Relaxed structures: MnCoNiSe3

Sheets with different numbers of layers were taken from layered MnCoNiSe3, stacked as in the bulk. Each sheet stands free in vacuum, and its atoms and in-plane lattice relaxed.

MnCoNiSe3 (P21/m), spin-polarized, relaxed in rVV10 (doubtful):
{"group": "P2_1/m", "cell": {"a": 6.843, "b": 3.542, "c": 9.422, "beta": 102.34}, "sites": [["Co", "2e", 0.4026, 0.25, 0.9141], ["Mn", "2e", 0.219, 0.75, 0.7077], ["Ni", "2e", 0.058, 0.75, 0.4225], ["Se", "2e", 0.0542, 0.25, 0.8316], ["Se", "2e", 0.2822, 0.25, 0.5139], ["Se", "2e", 0.4294, 0.25, 0.1703]]}

A sheet of MnCoNiSe3 (P21/m), 1 layer, spin-polarized, relaxed in r2SCAN+rVV10 (doubtful):
12
Lattice="3.4907 0 0 0 10.5336 0 0 0 16.3616" pbc="T T F"
Se 2.618 5.955 6.55
Se 0.873 9.431 6.487
Se 0.873 2.505 6.672
Ni 0.873 7.291 7.373
Co 0.873 0.638 8.127
Mn 0.873 4.657 8.062
Co 2.618 2.584 8.234
Mn 2.618 9.099 8.3
Ni 2.618 6.465 8.989
Se 2.618 0.718 9.69
Se 0.873 7.801 9.812
Se 2.618 4.325 9.874

A sheet of MnCoNiSe3 (P21/m), 1 layer, spin-polarized, relaxed in rVV10 (doubtful):
12
Lattice="3.5221 0 0 0 10.4104 0 0 0 16.3616" pbc="T T F"
Se 2.642 5.808 6.515
Se 0.881 9.36 6.53
Se 0.881 2.6 6.697
Ni 0.881 7.171 7.366
Co 0.881 0.664 8.112
Mn 0.881 4.603 8.065
Co 2.642 2.521 8.25
Mn 2.642 8.992 8.297
Ni 2.642 6.424 8.996
Se 2.642 0.585 9.664
Se 2.642 4.235 9.831
Se 0.881 7.787 9.847

A sheet of MnCoNiSe3 (P21/m), 2 layers, spin-polarized, relaxed in r2SCAN+rVV10 (doubtful):
24
Lattice="3.4984 0 0 0 10.5132 0 0 0 22.421" pbc="T T F"
Se 2.624 5.871 6.523
Se 0.875 9.35 6.47
Se 0.875 2.431 6.675
Ni 0.875 7.203 7.344
Co 0.875 0.563 8.13
Mn 0.875 4.583 8.055
Co 2.624 2.511 8.235
Mn 2.624 9.009 8.273
Ni 2.624 6.392 8.956
Se 2.624 0.656 9.681
Se 0.875 7.713 9.794
Se 2.624 4.253 9.869
Se 0.875 2.179 12.552
Se 2.624 9.233 12.627
Se 0.875 5.776 12.74
Ni 0.875 0.041 13.464
Mn 0.875 7.937 14.148
Co 0.875 3.921 14.186
Co 2.624 5.869 14.291
Mn 2.624 1.849 14.366
Ni 2.624 9.742 15.077
Se 2.624 4.001 15.746
Se 0.875 0.562 15.898
Se 2.624 7.596 15.951

A sheet of MnCoNiSe3 (P21/m), 2 layers, spin-polarized, relaxed in rVV10 (doubtful):
24
Lattice="3.5255 0 0 0 10.3984 0 0 0 22.421" pbc="T T F"
Se 2.644 5.798 6.488
Se 0.881 9.362 6.496
Se 0.881 2.603 6.687
Ni 0.881 7.167 7.318
Co 0.881 0.669 8.096
Mn 0.881 4.603 8.056
Co 2.644 2.525 8.234
Mn 2.644 8.991 8.25
Ni 2.644 6.421 8.954
Se 2.644 0.592 9.64
Se 2.644 4.239 9.827
Se 0.881 7.787 9.794
Se 0.881 2.123 12.594
Se 2.644 8.974 12.627
Se 0.881 5.77 12.781
Ni 0.881 10.339 13.467
Co 0.881 3.837 14.187
Mn 0.881 7.769 14.171
Co 2.644 5.693 14.324
Mn 2.644 1.759 14.365
Ni 2.644 9.593 15.103
Se 2.644 3.759 15.734
Se 0.881 0.564 15.933
Se 2.644 7.398 15.925
